Relaxed structures: ZrHfCu

The crystal structure of ZrHfCu was changed from P4/nmm to P4/mmm or I4mm. The composition was held, and the atoms and the lattice relaxed within each structure's symmetry.

ZrHfCu (P4/mmm), relaxed in PBEsol (Quantum ESPRESSO):
{"group": "P4/mmm", "cell": {"a": 3.164, "c": 11.0}, "sites": [["Cu", "1a", 0, 0, 0], ["Cu", "1d", 0.5, 0.5, 0.5], ["Hf", "2h", 0.5, 0.5, 0.1528], ["Zr", "2g", 0, 0, 0.3433]]}

ZrHfCu (I4mm), relaxed in r2SCAN (VASP):
{"group": "I4mm", "cell": {"a": 3.18, "c": 11.207}, "sites": [["Cu", "2a", 0, 0, 0.3297], ["Hf", "2a", 0, 0, 0.6838], ["Zr", "2a", 0, 0, 0.9941]]}
